Relaxed structures: AgGaS2

In AgGaS2, one Ag atom in 8 was replaced by Cu, Au or Hg. All runs used one cell of 32 atoms, in which the atoms and the lattice relaxed.

Cu substituting for Ag in AgGaS2 (I-42d), 1 in 8, relaxed in r2SCAN (VASP):
{"group": "I-4", "cell": {"a": 8.039, "c": 20.922}, "sites": [["Ag", "2a", 0, 0, 0], ["Ag", "2c", 0, 0.5, 0.25], ["Ag", "2d", 0, 0.5, 0.75], ["Ag", "8g", 0.2421, 0.7503, 0.3764], ["Cu", "2b", 0, 0, 0.5], ["Ga", "4e", 0, 0, 0.2477], ["Ga", "4f", 0, 0.5, 0.5006], ["Ga", "8g", 0.2459, 0.7532, 0.6237], ["S", "8g", 0.0173, 0.269, 0.9367], ["S", "8g", 0.0178, 0.7704, 0.6884], ["S", "8g", 0.02, 0.7663, 0.1854], ["S", "8g", 0.0205, 0.2543, 0.4433]]}

Cu substituting for Ag in AgGaS2 (I-42d), 1 in 8, relaxed in PBEsol (VASP):
{"group": "I-4", "cell": {"a": 7.915, "c": 21.032}, "sites": [["Ag", "2a", 0, 0, 0], ["Ag", "2c", 0, 0.5, 0.25], ["Ag", "2d", 0, 0.5, 0.75], ["Ag", "8g", 0.242, 0.7502, 0.3767], ["Cu", "2b", 0, 0, 0.5], ["Ga", "4e", 0, 0, 0.2478], ["Ga", "4f", 0, 0.5, 0.5006], ["Ga", "8g", 0.246, 0.7531, 0.6238], ["S", "8g", 0.0142, 0.2657, 0.9368], ["S", "8g", 0.0142, 0.7672, 0.6882], ["S", "8g", 0.0167, 0.7632, 0.1855], ["S", "8g", 0.0175, 0.2512, 0.4431]]}

Au substituting for Ag in AgGaS2 (I-42d), 1 in 8, relaxed in r2SCAN (VASP):
{"group": "I-4", "cell": {"a": 8.113, "c": 20.854}, "sites": [["Ag", "2a", 0, 0, 0], ["Ag", "2c", 0, 0.5, 0.25], ["Ag", "2d", 0, 0.5, 0.75], ["Ag", "8g", 0.249, 0.7503, 0.8746], ["Au", "2b", 0, 0, 0.5], ["Ga", "4e", 0, 0, 0.2496], ["Ga", "4f", 0, 0.5, 0.5002], ["Ga", "8g", 0.2485, 0.7512, 0.6247], ["S", "8g", 0.0179, 0.267, 0.4382], ["S", "8g", 0.0189, 0.7696, 0.6877], ["S", "8g", 0.02, 0.2693, 0.9375], ["S", "8g", 0.0203, 0.7689, 0.1872]]}

Au substituting for Ag in AgGaS2 (I-42d), 1 in 8, relaxed in PBEsol (VASP):
{"group": "I-4", "cell": {"a": 7.98, "c": 21.005}, "sites": [["Ag", "2a", 0, 0, 0], ["Ag", "2c", 0, 0.5, 0.25], ["Ag", "2d", 0, 0.5, 0.75], ["Ag", "8g", 0.2487, 0.7506, 0.8746], ["Au", "2b", 0, 0, 0.5], ["Ga", "4e", 0, 0, 0.2497], ["Ga", "4f", 0, 0.5, 0.5002], ["Ga", "8g", 0.2486, 0.7511, 0.6247], ["S", "8g", 0.0142, 0.264, 0.4379], ["S", "8g", 0.0155, 0.7662, 0.6876], ["S", "8g", 0.0166, 0.2659, 0.9375], ["S", "8g", 0.017, 0.7655, 0.1873]]}

Hg substituting for Ag in AgGaS2 (I-42d), 1 in 8, relaxed in r2SCAN (VASP):
{"group": "I-4", "cell": {"a": 8.211, "c": 20.774}, "sites": [["Ag", "2a", 0, 0, 0], ["Ag", "2c", 0, 0.5, 0.25], ["Ag", "2d", 0, 0.5, 0.75], ["Ag", "8g", 0.2447, 0.7515, 0.8741], ["Ga", "4e", 0, 0, 0.252], ["Ga", "4f", 0, 0.5, 0.0002], ["Ga", "8g", 0.2466, 0.248, 0.8734], ["Hg", "2b", 0, 0, 0.5], ["S", "8g", 0.019, 0.2802, 0.4327], ["S", "8g", 0.0193, 0.7719, 0.1893], ["S", "8g", 0.0195, 0.7682, 0.6868], ["S", "8g", 0.0209, 0.2696, 0.9381]]}

Hg substituting for Ag in AgGaS2 (I-42d), 1 in 8, relaxed in PBEsol (VASP):
{"group": "I-4", "cell": {"a": 8.047, "c": 21.08}, "sites": [["Ag", "2a", 0, 0, 0], ["Ag", "2c", 0, 0.5, 0.25], ["Ag", "2d", 0, 0.5, 0.75], ["Ag", "8g", 0.246, 0.7511, 0.8744], ["Ga", "4e", 0, 0, 0.2515], ["Ga", "4f", 0, 0.5, 0.5007], ["Ga", "8g", 0.2462, 0.2483, 0.8731], ["Hg", "2b", 0, 0, 0.5], ["S", "8g", 0.015, 0.7677, 0.189], ["S", "8g", 0.0155, 0.7647, 0.687], ["S", "8g", 0.016, 0.2749, 0.4337], ["S", "8g", 0.017, 0.2654, 0.9377]]}
